Relaxed structures: SrCaRu2O6

Hydrostatic pressure was applied to SrCaRu2O6. The atoms and the lattice relaxed at each pressure.

SrCaRu2O6 (I-42m), at 4 GPa, spin-polarized, relaxed in PBEsol (Quantum ESPRESSO):
{"group": "I-42m", "cell": {"a": 5.38, "c": 7.83}, "sites": [["Ca", "2b", 0, 0, 0.5], ["O", "4c", 0, 0.5, 0], ["O", "8i", 0.1882, 0.1882, 0.261], ["Ru", "4d", 0, 0.5, 0.25], ["Sr", "2a", 0, 0, 0]]}

SrCaRu2O6 (I-42m), at 8 GPa, spin-polarized, relaxed in PBEsol (Quantum ESPRESSO):
{"group": "I-42m", "cell": {"a": 5.344, "c": 7.785}, "sites": [["Ca", "2b", 0, 0, 0.5], ["O", "4c", 0, 0.5, 0], ["O", "8i", 0.1869, 0.1869, 0.261], ["Ru", "4d", 0, 0.5, 0.25], ["Sr", "2a", 0, 0, 0]]}

SrCaRu2O6 (I-42m), at 12 GPa, spin-polarized, relaxed in PBEsol (Quantum ESPRESSO):
{"group": "I-42m", "cell": {"a": 5.311, "c": 7.745}, "sites": [["Ca", "2b", 0, 0, 0.5], ["O", "4c", 0, 0.5, 0], ["O", "8i", 0.1857, 0.1857, 0.2609], ["Ru", "4d", 0, 0.5, 0.25], ["Sr", "2a", 0, 0, 0]]}
